Relaxed structures: HgZnS2

The Zn and Hg atoms of HgZnS2 were arranged in different patterns on the sites that they share. All patterns used one cell of 16 atoms with 8 of these sites, and the atoms and the lattice relaxed.

HgZnS2 (P3m1), P3m1 order with 25% unlike pairs, relaxed in PBEsol (VASP):
{"group": "P3m1", "cell": {"a": 3.953, "c": 13.144}, "sites": [["Hg", "1b", "1/3", "2/3", 0.0153], ["Hg", "1c", "2/3", "1/3", 0.7442], ["S", "1a", 0, 0, 0.4365], ["S", "1b", "1/3", "2/3", 0.2064], ["S", "1b", "1/3", "2/3", 0.6644], ["S", "1c", "2/3", "1/3", 0.9343], ["Zn", "1a", 0, 0, 0.2597], ["Zn", "1b", "1/3", "2/3", 0.4891]]}

HgZnS2 (P63mc), P3m1 order with 50% unlike pairs, relaxed in PBEsol (VASP):
{"group": "P6_3mc", "cell": {"a": 3.954, "c": 13.111}, "sites": [["Hg", "2b", "1/3", "2/3", 0.7448], ["S", "2a", 0, 0, 0.3256], ["S", "2b", "1/3", "2/3", 0.5533], ["Zn", "2a", 0, 0, 0.0013]]}

HgZnS2 (P3m1), P3m1 order with 38% unlike pairs, relaxed in PBEsol (VASP):
{"group": "P3m1", "cell": {"a": 3.949, "c": 26.314}, "sites": [["Hg", "1a", 0, 0, 0.8645], ["Hg", "1c", "2/3", "1/3", 0.0001], ["Hg", "1c", "2/3", "1/3", 0.2498], ["Hg", "1c", "2/3", "1/3", 0.4997], ["S", "1a", 0, 0, 0.2903], ["S", "1a", 0, 0, 0.769], ["S", "1b", "1/3", "2/3", 0.0404], ["S", "1b", "1/3", "2/3", 0.5402], ["S", "1c", "2/3", "1/3", 0.1546], ["S", "1c", "2/3", "1/3", 0.4044], ["S", "1c", "2/3", "1/3", 0.6546], ["S", "1c", "2/3", "1/3", 0.9053], ["Zn", "1a", 0, 0, 0.3782], ["Zn", "1b", "1/3", "2/3", 0.1283], ["Zn", "1b", "1/3", "2/3", 0.628], ["Zn", "1c", "2/3", "1/3", 0.7426]]}

HgZnS2 (P3m1), P3m1 order with 12% unlike pairs, relaxed in PBEsol (VASP):
{"group": "P3m1", "cell": {"a": 3.946, "c": 26.379}, "sites": [["Hg", "1a", 0, 0, 0.8774], ["Hg", "1b", "1/3", "2/3", 0.6066], ["Hg", "1c", "2/3", "1/3", 0.0128], ["Hg", "1c", "2/3", "1/3", 0.7421], ["S", "1a", 0, 0, 0.282], ["S", "1a", 0, 0, 0.7829], ["S", "1b", "1/3", "2/3", 0.0532], ["S", "1b", "1/3", "2/3", 0.5113], ["S", "1c", "2/3", "1/3", 0.1674], ["S", "1c", "2/3", "1/3", 0.397], ["S", "1c", "2/3", "1/3", 0.6476], ["S", "1c", "2/3", "1/3", 0.9184], ["Zn", "1a", 0, 0, 0.37], ["Zn", "1b", "1/3", "2/3", 0.141], ["Zn", "1c", "2/3", "1/3", 0.2553], ["Zn", "1c", "2/3", "1/3", 0.485]]}
